Tetragonal Ti6NbVCo8 from first principles

This crystal was built from Ti3VFe4 (P4/mmm) by replacing Fe by Co, then replacing 50% of the V by Nb in an ordered pattern.

How was it computed?
We optimised the atoms and lattice with plane-wave PBEsol in VASP, keeping the symmetry. We then ran r2SCAN (Quantum ESPRESSO) on the result. For comparison we relaxed it with the machine-learned potential PET-OMat-S.

Computing times, on virtual CPUs of a shared Intel Xeon server
Method | k-points | One run
PBEsol (VASP) | 8×8×8 | not given
r2SCAN (Quantum ESPRESSO) | 8×8×8 | 2.8 h on 16 CPUs
v2-sregTM (VASP) | 8×8×8 | not given
PET-OMat-S | n/a | under 1 s on 1 CPU
PBEsol+DMFT (w2dynamics) | 8×8×8 | not given
One run is the wall time to compute the 16-atom cell from scratch, at fixed geometry with those k-points, plus any analysis of its bands, orbitals and charges, which differs between methods. DMFT's k-points and times are for primitive cells, which can have fewer atoms, and one run covers its bands and all the iterations of its loop.

The spins were started parallel, and another order may lie lower. A review of the runs doubts the spin moment per atom from r2SCAN (Quantum ESPRESSO), as the run may have ended in a false, metastable or unconverged electronic or spin state.

Where are the atoms?
The crystal is tetragonal (I4/mmm). Its primitive cell in fractional coordinates:
a, b, c = 4.167, 4.167, 12.093 Å; α, β, γ = 99.92°, 99.92°, 90°
Ti 0.9996 0.9996 0.9993
Ti 0.5004 0.5004 0.0007
Ti 0.1232 0.1232 0.2464
Ti 0.625 0.625 0.25
Ti 0.3768 0.3768 0.7536
Ti 0.875 0.875 0.75
Nb 0.25 0.25 0.5
V 0.75 0.75 0.5
Co 0.0619 0.5619 0.1238
Co 0.5619 0.0619 0.1238
Co 0.4381 0.9381 0.8762
Co 0.9381 0.4381 0.8762
Co 0.1853 0.6853 0.3706
Co 0.6853 0.1853 0.3706
Co 0.3147 0.8147 0.6294
Co 0.8147 0.3147 0.6294

What does the calculation predict?
Property | Method and value
Formation energy (eV/atom) | PBEsol gives −0.317, PET-OMat-S gives −0.308
Spin moment per atom (μB) | PBEsol gives 0.47, r2SCAN gives 0.40
Volume per atom (Å³) | PBEsol gives 12.73, PET-OMat-S gives 13.31
Bulk modulus (GPa) | PET-OMat-S gives 156

It has no band gap in PBEsol, and the states at the Fermi level are mainly Co d and Ti d. Dynamical mean-field theory (PBEsol+DMFT in w2dynamics; U = 7.3 eV and J = 0.88 eV on Co d; U = 3 eV and J = 0.48 eV on Nb d; U = 3.7 eV and J = 0.57 eV on Ti d; U = 4.9 eV and J = 0.64 eV on V d) describes the paramagnet at 600 K. Such results depend on U and J. The paramagnet is a Fermi liquid. It has a mass enhancement of 1.8 and unscreened d moments of up to 0.8 μB.

What is known of its stability?
At 0 K, PET-OMat-S finds no imaginary vibration in a supercell of 64 atoms. Its PBEsol energy of mixing from Ti3VCo4 and Ti3NbCo4 in the P4/mmm structure is +16 meV/atom.